Computed properties of La2AgNiSb2 (P-6m2)

This crystal was derived from La2PdNiSb2 (P-6m2) by replacing Pd by Ag.

The DFT code relaxed the cell in r2SCAN, with the DFT code's soft PAW datasets, plane waves to 500 eV, Gaussian smearing of 0.1 eV. A copy was also relaxed with PBEsol.

Computing times, on virtual CPUs of a shared AMD EPYC server
Method | k-points | One run
r2SCAN | 10×10×5 | 57 s on 1 CPU
PBEsol | 10×10×5 | 44 s on 1 CPU
r2SCAN (second run) | 10×10×5 | 2 min on 1 CPU
HSE06 | 8×8×4 | 96 s on 6 CPUs
HISS+SOC | 8×8×4 | 4.4 min on 16 CPUs
PBEsol+DMFT (w2dynamics) | 10×10×4 | not given
One run is the wall time to compute the 6-atom cell from scratch, at fixed geometry with those k-points, plus any analysis of its bands, orbitals and charges, which differs between methods. DMFT's k-points and times are for primitive cells, which can have fewer atoms, and one run covers its bands and all the iterations of its loop.

The properties listed below are for a state with no moment on Ni. The plasma energy is the unscreened one, from the bands' slopes on the Fermi surface, which was sampled on a fine grid of its own, and not on the k-mesh. It is not the plasmon's energy, which is shifted by transitions between bands. Among metals that have been measured, Drude fits to optical data mostly come within 10% of such values for simple and noble metals. They are up to about 40% lower for transition metals and their compounds, and lower still for strongly correlated ones. The mean over directions is a root mean square, and can be far from the value in any one direction: here the values in the basal plane and along c differ by a factor of up to 1.6. The product ρλ of resistivity and mean free path follows from the Fermi surface alone, which was sampled on a fine grid of its own, and not on the k-mesh. It assumes one mean free path λ for all electrons, and gives neither ρ nor λ by itself. The smaller it is, the less resistivity a thin film's or wire's surfaces add. As a guide to real films it is rough: among metals that have been measured, fits to resistivity against thickness match it for some, and are larger for most, at times tenfold. The mean over directions is a harmonic one, and can be far from the value in any one direction: here the values in the basal plane and along c differ by a factor of up to 2.0.

The crystal is hexagonal (P-6m2). Its primitive cell in extended XYZ format, in Å:
6
Lattice="4.536 0 0 -2.268 3.9283 0 0 0 8.6295" pbc="T T T"
Ni 0 2.619 0
Ag 2.268 1.309 4.315
Sb 0 2.619 4.315
Sb 2.268 1.309 0
La 0 0 2.03
La 0 0 6.599

At 0 K, PBEsol finds an imaginary vibration in a supercell of 108 atoms, which may only come from too few k-points.

Property | Method and value
Formation energy (eV/atom) | r2SCAN gives −0.886, PBEsol gives −0.797
Volume per atom (Å³) | r2SCAN gives 25.63, PBEsol gives 24.56
Drude plasma energy (mean over directions), in eV | r2SCAN gives 2.24, PBEsol gives 2.41
Resistivity times mean free path, ρλ (mean over directions), in 10⁻¹⁶ Ω m² | r2SCAN gives 22.8, PBEsol gives 20.2

It has no band gap in r2SCAN. It has none in HSE06 or HISS+SOC either. Dynamical mean-field theory (PBEsol+DMFT in w2dynamics; U = 8.5 eV and J = 0.93 eV on Ni d; a static U of 2 eV on Sb p; no 4f states) describes the paramagnet at 600 K. Such results depend on U and J, and some true Mott insulators stay metals. The paramagnet is a Fermi liquid. It has a mass enhancement of 1.1 and no large unscreened d moment.